Relaxed structures from a DFT study of interstitial Ti in MgO (Fm-3m)

They can include metastable forms and reference structures, such as a clean host or a free molecule. Learned potentials proposed many of the starting structures, and made any amorphous part.

A periodic cell (Mg39O39Ti, charge +4), relaxed in r2SCAN:
79
Lattice="-6.306 4.204 6.306 -6.306 -6.306 4.204 6.306 4.204 6.306" pbc="T T T"
Mg -1.741 -0.34 1.754
O -2.092 -2.154 2.11
O 0.075 -0.012 2.101
Ti -3.157 1.047 3.158
Mg -4.208 -4.227 4.203
O -4.211 -2.165 4.209
Mg -2.1 -2.192 4.214
O -2.11 0.029 4.18
Mg 0.102 0.004 4.21
O -4.199 2.082 4.171
O 0.077 2.111 4.198
Mg 2.131 2.094 4.205
Mg -4.576 -0.354 4.543
Mg -1.735 2.443 4.546
Mg -6.203 -4.213 6.295
O -4.186 -4.22 6.297
O -6.309 -2.111 6.295
O -2.124 -2.065 6.279
O -0.025 0.038 6.286
O -6.304 2.108 6.295
O 2.124 2.125 6.342
O 0.003 4.194 6.312
Mg -4.182 -2.184 6.37
Mg -6.394 0.021 6.375
O -4.215 0.01 6.353
Mg -2.106 0.015 6.393
Mg -4.207 2.114 6.392
O -2.096 2.11 6.362
Mg 0.088 2.102 6.401
O -8.399 -2.052 8.393
O -4.187 -2.102 8.395
Mg -2.099 -2.105 8.384
Mg -6.221 -2.032 8.385
Mg -8.427 -0.001 8.406
O -6.306 -0.002 8.405
Mg -4.186 -0.001 8.405
O -2.088 -0.001 8.404
Mg -0.001 -0.001 8.405
Mg -6.223 2.03 8.427
Mg 2.104 2.009 8.422
O -4.188 2.099 8.414
Mg -2.1 2.103 8.426
O 0.021 2.118 8.445
Mg -4.176 4.208 8.402
O -2.121 4.197 8.419
Mg -0.105 4.194 8.412
O 2.113 4.221 8.439
Mg -4.207 -2.117 10.418
O -2.097 -2.112 10.448
Mg -6.39 -0.023 10.437
Mg -2.107 -0.019 10.415
Mg -4.185 2.18 10.44
O -10.489 -2.127 10.469
O -8.425 -0.011 10.506
O -4.215 -0.013 10.457
O -0.025 -0.041 10.526
Mg -0.092 2.002 10.509
O -6.309 2.108 10.515
O -2.127 2.061 10.532
O -4.187 4.217 10.513
Mg -2.132 4.2 10.5
O -0.08 4.205 10.517
O -2.121 6.311 10.492
Mg -0.104 6.315 10.5
Mg -8.43 -2.036 10.585
Mg -4.565 0.346 12.271
Mg -2.123 6.239 12.531
Mg -8.436 0.001 12.615
O -6.381 -0.003 12.598
O -2.12 -0.034 12.636
Mg -6.394 2.197 12.607
O -4.211 2.162 12.601
Mg -2.102 2.19 12.597
Mg -4.21 4.224 12.608
O -2.121 4.212 12.611
O -6.285 2.085 14.673
Mg -4.203 2.192 14.695
O -4.219 4.203 14.712
Mg -6.22 2.098 16.718

A periodic cell (Mg39O39Ti, charge +2), relaxed in r2SCAN:
79
Lattice="-6.306 4.204 6.306 -6.306 -6.306 4.204 6.306 4.204 6.306" pbc="T T T"
Mg -2.018 -0.066 2.028
O -2.11 -2.101 2.129
O 0.029 -0.023 2.118
Ti -3.144 2.082 3.16
Mg -4.208 -4.219 4.189
O -4.186 -2.094 4.201
Mg -2.12 -2.111 4.201
Mg 0.076 -0.037 4.191
O -2.14 0.186 4.164
O 0.207 2.086 4.245
Mg 2.17 2.084 4.21
Mg -4.292 -0.062 4.282
O -4.47 2.093 4.442
Mg -1.568 2.09 4.719
Mg -6.198 -4.224 6.27
O -4.184 -4.219 6.292
O -6.272 -2.111 6.295
Mg -4.194 -2.115 6.305
O -2.124 -2.08 6.272
Mg -6.323 0.002 6.3
O -4.209 -0.009 6.319
O 0.015 0 6.293
O -4.208 4.189 6.321
O -0.002 4.186 6.302
O 4.205 4.19 6.286
Mg -2.122 -0.016 6.362
O -6.368 2.089 6.355
Mg -4.246 2.096 6.396
O 2.157 2.109 6.365
Mg -2.142 4.193 6.368
O -2.055 2.091 6.492
Mg 0.174 2.098 6.469
O -8.453 -2.324 8.353
Mg -6.231 -2.11 8.365
O -4.178 -2.114 8.385
Mg -2.108 -2.11 8.399
Mg -8.447 -0.019 8.363
O -6.369 -0.044 8.361
Mg -4.21 -0.016 8.352
O -2.085 -0.014 8.398
Mg 0.007 -0.013 8.409
Mg -6.316 2.085 8.403
O -4.225 2.087 8.414
Mg 2.141 2.092 8.448
Mg -4.201 4.184 8.412
O -2.129 4.188 8.426
Mg -0.075 4.183 8.444
Mg -2.099 2.089 8.459
O 0.062 2.116 8.451
O 2.146 4.391 8.458
Mg -6.475 -0.028 10.348
O -4.259 -0.019 10.323
Mg -4.168 -2.12 10.444
O -8.463 -0.038 10.446
Mg -2.064 -0.024 10.414
Mg -4.189 2.09 10.45
O 0.059 -0.018 10.455
O -6.325 2.077 10.516
O -2.1 2.082 10.49
Mg 0.014 2.069 10.51
O -4.183 4.153 10.537
Mg -2.113 4.186 10.505
O -0.036 4.183 10.514
O -2.124 6.291 10.518
Mg -0.112 6.297 10.539
Mg -4.731 -0.011 12.103
O -1.845 -0.013 12.364
Mg -2.018 2.131 12.528
Mg -8.478 -0.012 12.6
O -6.512 -0.014 12.562
O -4.171 1.896 12.643
Mg -6.382 2.111 12.618
Mg -4.185 4.178 12.61
O -2.121 4.165 12.61
Mg -2.101 6.29 12.622
Mg -0.001 8.393 12.609
O -6.34 2.097 14.691
O -4.197 4.172 14.682
Mg -4.292 2.136 14.78

A periodic cell (Mg39O39Ti, atomic moments summing to 1.8 μB), relaxed in r2SCAN:
79
Lattice="-6.306 4.204 6.306 -6.306 -6.306 4.204 6.306 4.204 6.306" pbc="T T T"
Mg -2.007 -0.091 2.022
O -2.08 -2.16 2.093
O 0.058 -0.035 2.077
Ti -3.545 1.435 3.489
O -1.989 -0.096 4.125
Mg -4.205 -4.244 4.2
O -4.221 -2.258 4.231
Mg -2.086 -2.125 4.181
Mg 0.033 -0.017 4.174
O 0.163 2.118 4.221
Mg 2.158 2.082 4.211
Mg -4.471 -0.422 4.462
Mg -1.676 2.345 4.457
O -4.561 2.456 4.523
Mg -2.119 0.028 6.24
Mg -6.268 -4.25 6.281
O -4.187 -4.225 6.318
O -6.292 -2.134 6.307
O -2.129 -2.094 6.283
Mg -6.371 -0.007 6.34
O -0.002 0.032 6.28
O 2.139 2.067 6.298
Mg 2.142 4.176 6.301
O 4.225 4.173 6.262
Mg -4.189 -2.197 6.375
O -4.24 -0.08 6.376
O -6.368 2.072 6.352
Mg -4.209 2.112 6.367
O -2.009 2.14 6.383
Mg 0.103 2.102 6.389
O 2.18 4.063 8.33
O -4.165 -2.12 8.42
Mg -2.098 -2.081 8.392
O -8.321 -2.036 8.43
Mg -6.205 -2.044 8.396
Mg -8.41 -0.004 8.384
O -6.299 -0.001 8.39
Mg -4.178 -0.002 8.38
O -2.102 0.014 8.382
Mg -0.017 0.001 8.39
Mg -6.297 2.088 8.395
O -4.183 2.108 8.38
Mg -2.07 2.1 8.413
O 0.032 2.088 8.437
Mg 2.139 2.057 8.409
Mg -4.183 4.214 8.391
O -2.079 4.2 8.422
Mg 0.061 4.21 8.427
Mg -6.386 -0.016 10.414
O -4.217 0.003 10.367
Mg -4.191 2.174 10.405
O -6.273 -2.103 10.506
O -8.419 -0.002 10.488
Mg -2.089 -0.049 10.488
O 0.011 -0.038 10.48
Mg -0.081 1.991 10.513
O -6.275 2.072 10.491
O -2.128 2.059 10.502
O -0.085 4.114 10.539
O -4.186 4.208 10.474
Mg -2.111 4.173 10.508
O -2.104 6.293 10.498
Mg -0.099 6.317 10.506
O -10.478 -2.052 10.555
Mg -8.4 -2.064 10.563
Mg -4.525 0.314 12.185
O -1.971 -0.082 12.527
O -6.418 0.033 12.527
O -4.244 2.205 12.521
Mg -8.428 -0.007 12.595
Mg -2.114 2.029 12.619
Mg -6.383 2.181 12.602
Mg -4.197 4.214 12.58
O -2.118 4.171 12.602
Mg -2.1 6.282 12.609
Mg 0.028 8.378 12.57
O -6.372 2.17 14.67
Mg -4.215 2.194 14.7
O -4.202 4.201 14.69

A periodic cell (Mg39O39Ti, charge +1, atomic moments summing to 0.9 μB), relaxed in r2SCAN:
79
Lattice="-6.306 4.204 6.306 -6.306 -6.306 4.204 6.306 4.204 6.306" pbc="T T T"
O -2.046 -2.176 2.139
Mg -1.937 -0.168 2.11
O 0.066 -0.064 2.133
Mg -4.205 -4.228 4.206
O -4.186 -2.181 4.242
Mg -2.073 -2.173 4.238
Mg 0.07 -0.03 4.234
O 0.09 2.083 4.235
Mg 2.137 2.095 4.227
O -1.958 -0.141 4.275
Mg -4.184 -0.229 4.365
Mg -1.853 2.067 4.375
O -4.384 2.266 4.408
O -8.221 -4.266 6.277
Mg -6.237 -4.233 6.3
O -4.193 -4.22 6.317
Mg -4.202 -2.153 6.349
O -6.286 -2.121 6.306
O -2.146 -2.106 6.339
Mg -6.311 -0.011 6.299
O -4.193 -0.021 6.335
Mg -2.102 0.006 6.34
O 0.006 0.045 6.336
O -6.327 2.086 6.343
Mg -4.221 2.115 6.345
O -2.074 2.09 6.341
O 2.134 2.088 6.327
Mg -6.29 4.188 6.307
Mg -2.129 4.17 6.318
O 0.004 4.181 6.306
Mg 2.127 4.191 6.317
O 4.222 4.179 6.334
Mg 0.066 2.106 6.366
O -8.397 -2.159 8.399
Mg -6.272 -2.136 8.377
O -4.194 -2.131 8.417
Mg -8.428 -0.039 8.364
O -6.318 -0.043 8.362
Mg -4.184 -0.028 8.366
O -2.085 -0.004 8.411
Mg 0.003 0.019 8.446
Mg -6.264 2.043 8.401
Mg 2.129 2.041 8.433
O -4.179 2.105 8.368
Mg -2.057 2.09 8.4
O 0.022 2.097 8.435
O 2.165 4.032 8.408
Mg -4.181 4.223 8.382
O -2.099 4.179 8.416
Mg 0.006 4.203 8.422
Mg -2.123 -2.109 8.451
Ti 2.621 5.816 9.108
Mg -6.483 -0.139 10.324
O -4.19 -0.023 10.333
Mg -4.073 2.27 10.329
O -10.506 -2.084 10.534
O -8.444 -0.04 10.48
Mg -2.088 -0.027 10.508
O 0.02 -0.019 10.513
O -2.083 2.096 10.508
Mg 0.002 2.068 10.525
O -4.171 4.234 10.487
Mg -2.062 4.217 10.514
O 0.04 4.191 10.511
O -2.104 6.298 10.536
Mg -0.058 6.325 10.534
O -6.175 1.961 10.605
Mg -4.932 0.713 11.868
Mg -8.461 -0.021 12.627
O -6.499 0.003 12.606
Mg -2.093 2.086 12.607
O -4.218 2.283 12.6
O -2.085 4.191 12.602
Mg -4.186 4.25 12.613
Mg -2.086 6.285 12.627
Mg -6.482 2.276 12.735
O -6.348 2.139 14.732
Mg -4.227 2.153 14.73
O -4.197 4.204 14.723

A periodic cell (Mg39O39Ti, charge +1, atomic moments summing to 2.6 μB), relaxed in r2SCAN:
79
Lattice="-6.306 4.204 6.306 -6.306 -6.306 4.204 6.306 4.204 6.306" pbc="T T T"
O -2.045 -2.173 2.144
Mg -1.932 -0.173 2.101
O 0.065 -0.064 2.142
Mg -4.202 -4.227 4.205
O -4.188 -2.16 4.243
Mg -2.103 -2.151 4.233
O -2.051 -0.051 4.233
Mg 0.045 -0.001 4.231
O 0.062 2.087 4.239
Mg 2.131 2.094 4.23
Mg -4.221 -0.165 4.353
O -4.251 2.149 4.433
Mg -1.931 2.114 4.353
O -8.157 -4.166 6.266
Mg -6.221 -4.216 6.307
O -4.187 -4.217 6.321
O -6.265 -2.098 6.309
Mg -4.199 -2.137 6.346
O -2.143 -2.092 6.328
Mg -6.305 -0.009 6.311
O -4.194 -0.025 6.349
Mg -2.119 0.022 6.338
O -0.01 0.034 6.322
O -6.314 2.091 6.342
O -2.07 2.093 6.348
O 2.129 2.068 6.315
Mg -6.281 4.188 6.313
O -4.199 4.212 6.332
Mg -2.129 4.172 6.327
O -0.011 4.179 6.299
Mg 2.107 4.169 6.318
O 4.22 4.185 6.35
Mg -4.208 2.106 6.367
Mg 0.048 2.099 6.355
O -8.395 -2.135 8.411
Mg -6.277 -2.137 8.38
O -4.193 -2.134 8.424
Mg -8.432 -0.039 8.369
O -6.316 -0.036 8.374
Mg -4.182 -0.036 8.381
O -2.082 -0.019 8.416
Mg 0.009 0.007 8.447
Mg -6.262 2.042 8.407
Mg 2.112 2.019 8.43
O -4.179 2.101 8.384
Mg -2.055 2.084 8.405
O 0.003 2.068 8.432
O 2.062 3.958 8.377
Mg -4.178 4.224 8.388
O -2.099 4.181 8.42
Mg -0.001 4.175 8.417
Mg -2.121 -2.116 8.46
Ti 2.653 5.76 8.946
Mg -6.491 -0.143 10.33
Mg -4.064 2.278 10.337
O -4.189 -0.024 10.355
O -8.446 -0.031 10.492
Mg -2.069 -0.012 10.514
O 0.035 -0.023 10.508
O -2.077 2.108 10.502
Mg 0.011 2.072 10.524
O -4.178 4.235 10.492
Mg -2.056 4.226 10.517
O 0.029 4.194 10.52
O -2.093 6.304 10.537
Mg -0.001 6.307 10.538
O -6.192 1.979 10.621
Mg -4.956 0.738 11.868
Mg -8.453 -0.019 12.634
O -6.478 -0.014 12.622
Mg -2.067 2.097 12.606
O -4.192 2.261 12.611
Mg -4.185 4.237 12.612
O -2.081 4.195 12.606
Mg -2.084 6.281 12.623
Mg -6.494 2.281 12.741
O -6.321 2.109 14.73
Mg -4.205 2.101 14.731
O -4.198 4.188 14.72

A periodic cell (Mg39O39Ti, charge +3, atomic moments summing to 0.9 μB), relaxed in r2SCAN:
79
Lattice="-6.306 4.204 6.306 -6.306 -6.306 4.204 6.306 4.204 6.306" pbc="T T T"
Mg -1.991 -0.095 2.03
O -2.092 -2.113 2.097
O 0.035 -0.01 2.082
Mg -4.198 -4.264 4.191
O -4.23 -2.301 4.193
Mg -2.05 -2.203 4.196
Mg -4.801 -0.574 4.203
O -1.831 -0.213 4.199
Mg 0.132 -0.035 4.194
Ti -3.197 1.007 4.153
O 0.2 2.145 4.187
Mg 2.167 2.104 4.185
Mg -1.574 2.608 4.207
O -4.135 0.075 5.945
O -2.161 2.043 6.009
Mg -6.209 -4.252 6.292
O -4.171 -4.237 6.288
Mg -4.153 -2.197 6.285
O -6.303 -2.097 6.273
O -2.098 -2.112 6.279
Mg -2.002 -0.069 6.33
O 0.034 0.027 6.297
Mg -6.412 0.053 6.291
O -6.338 2.113 6.29
Mg 0.092 2.093 6.315
Mg -4.291 2.194 6.33
O 2.125 2.151 6.338
O 0.026 4.187 6.285
O 4.174 4.212 6.321
O -8.489 -4.296 6.609
O -4.151 -2.028 8.347
O -6.234 0.044 8.348
O -2.132 4.16 8.348
Mg -2.097 -2.093 8.376
O -8.358 -1.926 8.386
Mg -6.139 -1.937 8.366
Mg -4.17 0.043 8.425
O -2.119 0.037 8.354
Mg -0.007 -0.005 8.388
Mg -8.408 0.051 8.396
Mg 2.133 2.022 8.398
Mg -6.282 2.101 8.408
O -4.176 2.086 8.357
Mg -2.122 2.103 8.409
O -0.011 2.122 8.418
Mg -4.194 4.199 8.388
Mg -0.105 4.219 8.376
O 2.17 4.268 8.747
Mg -4.187 -2.105 10.446
O -10.511 -2.086 10.487
Mg -0.012 -2.105 10.474
Mg -8.426 -2.035 10.491
Mg -2.147 -0.053 10.457
O -0.078 -0.055 10.532
O -8.377 -0.014 10.494
Mg -6.301 0 10.491
O -4.193 -0.043 10.53
Mg -0.203 1.907 10.51
O -2.168 2.022 10.535
O -6.244 2.053 10.497
Mg -4.208 2.095 10.5
O -4.176 4.19 10.497
Mg -2.179 4.204 10.496
O -0.225 4.184 10.494
O -2.134 6.326 10.492
Mg -0.121 6.348 10.489
O 1.867 6.556 10.502
Mg -4.303 0.093 12.545
Mg -8.409 -0.008 12.588
O -6.329 -0.022 12.593
Mg -6.308 2.107 12.598
O -4.209 2.119 12.602
Mg -2.15 2.186 12.607
Mg -4.2 4.215 12.608
O -2.137 4.232 12.605
Mg -2.118 6.308 12.596
O -6.363 2.151 14.696
Mg -4.246 2.212 14.692
O -4.229 4.212 14.702

A periodic cell (Mg39O39Ti, charge +3, atomic moments summing to 0.9 μB), relaxed in r2SCAN:
79
Lattice="-6.306 4.204 6.306 -6.306 -6.306 4.204 6.306 4.204 6.306" pbc="T T T"
O -2.042 -2.077 2.131
Mg -2.058 -0.017 2.131
O 0.044 0.003 2.131
O -4.179 -2.084 4.249
Mg -2.067 -2.082 4.231
Mg -4.14 -0.029 4.24
O -2.055 -0.018 4.244
Mg 0.038 -0.02 4.241
O -4.182 2.021 4.232
Mg -2.068 2.03 4.203
O 0.023 2.087 4.271
Mg 2.134 2.078 4.251
Mg -4.441 -3.964 4.513
O -6.268 -2.123 6.336
O -2.084 -2.133 6.323
Mg -2.06 -0.063 6.34
Mg -6.203 -0.029 6.283
O -4.146 -0.012 6.342
O 0.039 -0.044 6.34
Mg -4.206 2.041 6.347
Mg 0.134 1.983 6.346
O -6.271 2.08 6.34
O 2.16 2.071 6.343
Mg -6.312 4.183 6.343
Mg 2.187 4.176 6.331
O 4.243 4.19 6.334
Mg -6.335 -4.227 6.406
O -4.181 -4.215 6.394
Mg -4.159 -2.068 6.399
O -2.05 2.057 6.353
O -4.15 4.168 6.356
O 0.066 4.173 6.35
Ti -1.836 3.96 6.557
Mg -8.073 0.253 8.18
Mg -6.22 -2.132 8.402
Mg -2.079 -2.119 8.439
O -6.199 -0.012 8.428
Mg -4.143 -0.019 8.45
O -2.063 -0.034 8.437
Mg 0.007 -0.033 8.437
O -4.136 2.102 8.434
O 0.029 2.083 8.436
Mg 2.146 2.101 8.435
Mg -6.2 2.154 8.441
O 2.154 4.17 8.433
O -8.34 -2.153 8.46
O -4.166 -2.125 8.457
Mg -2.063 1.986 8.527
Mg -4.206 4.193 8.489
O -2.053 4.177 8.461
Mg 0.132 4.174 8.519
Mg -9.453 -1.04 9.445
Mg -6.219 0.025 10.54
O -4.166 -0.03 10.533
O -6.279 2.083 10.519
Mg -4.169 2.083 10.538
O -2.078 2.083 10.549
Mg -0.022 2.124 10.541
O -4.166 4.18 10.542
O 0.031 4.177 10.541
Mg -0.032 6.227 10.546
O -2.079 6.274 10.536
O -8.345 -0.04 10.553
Mg -2.08 -0.035 10.552
O -0.016 -0.012 10.559
Mg -2.085 4.181 10.573
Mg -4.161 -0.084 12.58
O -6.274 -0.036 12.637
Mg -6.331 2.082 12.579
O -4.182 2.055 12.603
Mg -2.067 2.068 12.614
Mg -4.162 4.167 12.615
O -2.045 4.182 12.612
Mg -2.069 6.343 12.595
Mg -8.374 0.024 12.685
O -2.084 -0.018 12.654
Mg -4.451 1.793 14.48
O -6.325 2.055 14.736
O -4.207 4.208 14.717

A periodic cell (Mg39O39Ti, charge +2), relaxed in r2SCAN:
79
Lattice="-6.306 4.204 6.306 -6.306 -6.306 4.204 6.306 4.204 6.306" pbc="T T T"
O -0.007 0.004 2.032
Mg -2.112 0.038 2.123
O -2.127 -2.045 2.257
Mg -6.191 -6.161 4.148
Mg -0.031 -0.001 4.128
Mg 2.065 2.068 4.102
Mg -4.181 -4.171 4.195
O -4.227 -2.08 4.236
Mg -2.099 -2.081 4.231
Mg -4.211 0.038 4.223
O -2.113 0.024 4.186
O -4.192 2.107 4.169
Mg -2.09 2.09 4.174
O 0.014 2.087 4.16
O -2.099 -2.089 6.248
Mg -2.107 0.047 6.238
O -0.008 0.007 6.244
O -6.337 2.186 6.181
O 2.14 2.169 6.198
Mg -6.306 -4.205 6.263
O -4.213 -4.212 6.254
O -6.303 -2.121 6.288
Mg -4.216 -2.098 6.28
Mg -6.338 -0.036 6.261
O -4.232 0.023 6.28
Mg -4.187 2.113 6.264
O -2.098 2.096 6.271
Mg 0.002 2.107 6.251
Mg -2.097 4.133 6.32
Mg -2.053 -1.906 8.203
O -2.09 0.05 8.343
Mg 0.026 0.053 8.337
O -4.242 2.103 8.334
O -8.393 -2.18 8.406
Mg -6.259 -2.156 8.365
O -4.144 -2.108 8.37
O -6.314 -0.004 8.366
Mg -4.216 0.018 8.352
Mg -6.341 2.12 8.39
Mg -2.11 2.097 8.358
O -0.005 2.122 8.368
Mg -4.211 4.191 8.359
O -2.112 4.164 8.358
Mg -0.039 4.222 8.369
O 2.072 4.238 8.398
Mg -8.248 -0.278 8.629
Mg 1.941 2.282 8.607
O -2.143 6.158 10.316
Mg 0.111 6.302 10.343
O -10.488 -2.075 10.443
O 0.033 0.043 10.438
Mg -4.216 2.058 10.413
Mg -2.118 4.12 10.444
O -4.234 4.161 10.436
O -6.303 -2.102 10.463
Mg -4.246 -2.045 10.478
O -8.397 -0.031 10.531
Mg -6.273 0.008 10.502
O -4.211 0.006 10.45
Mg -2.103 0.058 10.462
O -6.306 2.1 10.475
O -2.11 2.077 10.451
Mg -0.031 2.11 10.518
O -0.009 4.211 10.48
O -2.138 -1.932 10.58
Ti -1.854 6.827 12.048
Mg -4.365 3.966 12.399
Mg -8.425 -0.034 12.536
Mg -6.32 2.073 12.542
O -2.125 3.997 12.54
O -6.308 -0.004 12.555
Mg -4.18 -0.011 12.555
O -2.092 0.003 12.582
O -4.219 2.031 12.55
Mg -2.1 2.022 12.58
Mg -2.876 5.402 13.481
O -6.232 2.187 14.615
O -4.079 4.304 14.592
Mg -4.176 2.081 14.654

A periodic cell (Mg39O39Ti, charge +4), relaxed in r2SCAN:
79
Lattice="-6.306 4.204 6.306 -6.306 -6.306 4.204 6.306 4.204 6.306" pbc="T T T"
Mg -0.014 -0.017 0.034
O -2.043 -2.075 2.137
Mg -2.057 -0.015 2.13
O 0.048 0.007 2.124
O -4.172 -2.082 4.249
Mg -2.067 -2.073 4.223
Mg -4.139 -0.031 4.243
O -2.056 -0.008 4.249
Mg 0.035 -0.022 4.239
O -4.171 2.006 4.245
Mg -2.067 2.03 4.192
O 0.017 2.093 4.28
Mg 2.138 2.079 4.253
Mg -4.451 -3.956 4.546
O -6.269 -2.127 6.341
O -2.081 -2.141 6.313
Mg -2.06 -0.08 6.335
Mg -6.195 -0.032 6.282
O -4.133 -0.005 6.342
O 0.023 -0.046 6.332
Mg -4.223 2.039 6.35
Mg 0.15 1.96 6.345
O -6.272 2.084 6.345
O 2.156 2.086 6.337
Mg 2.206 4.175 6.327
O 4.247 4.19 6.334
Mg -6.336 -4.228 6.41
O -4.168 -4.224 6.409
Mg -4.155 -2.064 6.407
O -2.035 2.142 6.372
O -4.064 4.167 6.356
O -0.017 4.152 6.372
Ti -1.835 3.961 6.557
Mg -8.038 0.263 8.178
Mg -6.214 -2.134 8.391
Mg -2.08 -2.125 8.44
O -6.182 -0.024 8.44
Mg -4.141 -0.02 8.45
O -2.065 -0.035 8.426
Mg -0.002 -0.032 8.435
O -4.128 2.11 8.427
O 0.01 2.1 8.428
Mg 2.142 2.105 8.432
Mg -6.196 2.159 8.444
O -2.034 4.16 8.378
O 2.153 4.17 8.423
O -4.17 -2.125 8.465
Mg -2.071 1.97 8.544
Mg -4.218 4.194 8.492
Mg 0.149 4.179 8.542
O -8.339 -2.152 8.551
Mg -9.515 -0.978 9.385
Mg -6.214 0.038 10.541
O -4.17 -0.042 10.531
O -6.284 2.077 10.518
Mg -4.17 2.08 10.535
O -2.08 2.09 10.546
Mg -0.022 2.123 10.541
O -4.159 4.177 10.538
O 0.021 4.174 10.543
O -2.077 6.259 10.527
O -8.341 -0.129 10.554
Mg -2.079 -0.038 10.556
O -0.018 -0.016 10.557
Mg -2.086 4.179 10.59
Mg -0.036 6.221 10.551
Mg -4.155 -0.087 12.575
O -6.274 -0.046 12.634
Mg -6.326 2.081 12.58
O -4.174 2.055 12.601
Mg -2.067 2.072 12.608
Mg -4.164 4.167 12.612
O -2.044 4.174 12.621
Mg -2.073 6.342 12.594
Mg -8.369 0.034 12.686
O -2.083 -0.006 12.66
Mg -4.457 1.762 14.473
O -6.326 2.049 14.742
O -4.26 4.256 14.67

A periodic cell (Mg39O39Ti, charge +2), relaxed in r2SCAN:
79
Lattice="-6.306 4.204 6.306 -6.306 -6.306 4.204 6.306 4.204 6.306" pbc="T T T"
Mg -0.029 -0.019 0.035
O -2.058 -2.071 2.107
Mg -2.065 -0.01 2.131
O 0.014 0 2.144
Mg -2.067 -2.068 4.226
O -2.064 -0.008 4.242
Mg 0.029 -0.013 4.234
O -4.198 2.065 4.211
Mg -2.078 2.067 4.189
Mg 2.13 2.088 4.227
O -4.178 -2.065 4.253
Mg -4.142 -0.004 4.256
O 0.026 2.089 4.276
Mg -4.402 -3.997 4.405
O -6.265 -2.116 6.32
O -2.083 -2.108 6.33
Mg -2.073 -0.064 6.339
Mg -6.237 -0.013 6.297
O -4.167 -0.003 6.338
O -2.098 1.984 6.316
O -6.299 2.08 6.326
Mg -4.23 2.079 6.333
O -4.33 4.173 6.35
Mg 2.194 4.189 6.316
O 4.233 4.191 6.322
Mg -6.322 -4.223 6.379
O -4.198 -4.2 6.353
Mg -4.17 -2.076 6.37
O 0.059 -0.05 6.36
Mg 0.177 1.942 6.372
O 2.167 2.054 6.356
Ti -1.626 3.76 6.762
Mg -8.2 0.202 8.218
O -8.348 -2.144 8.3
Mg -6.251 -2.115 8.384
O -4.17 -2.117 8.436
Mg -2.084 -2.116 8.423
O -6.25 0.008 8.41
Mg -4.173 -0.012 8.434
O -2.068 -0.038 8.442
Mg -6.242 2.136 8.432
O -4.147 2.101 8.428
O 2.163 4.177 8.435
Mg 0.026 -0.062 8.463
O 0.125 1.991 8.506
Mg 2.178 2.084 8.46
Mg -4.228 4.203 8.451
O -2.106 4.221 8.532
Mg -2.053 1.948 8.561
Mg 0.178 4.156 8.558
Mg -9.261 -1.25 9.659
O -6.153 -2.08 10.499
Mg -6.252 0.039 10.519
O -4.167 -0.014 10.52
O -8.352 0.118 10.547
O -6.273 2.106 10.519
Mg -4.184 2.095 10.521
O -2.075 2.09 10.548
O -4.181 4.195 10.539
O 0.029 4.186 10.545
O -2.088 6.296 10.524
Mg -0.025 6.26 10.53
Mg -2.083 -0.039 10.557
O -0.025 -0.006 10.562
Mg 0.001 2.116 10.565
Mg -2.094 4.204 10.571
Mg -4.171 -0.052 12.584
Mg -8.388 0.036 12.645
O -6.28 -0.046 12.623
O -2.086 -0.027 12.632
Mg -6.324 2.078 12.583
O -4.199 2.066 12.583
Mg -2.069 2.072 12.595
Mg -4.144 4.15 12.617
O -2.061 4.202 12.597
Mg -2.071 6.334 12.592
Mg -4.403 1.909 14.512
O -6.329 2.064 14.71
O -4.079 4.084 14.82
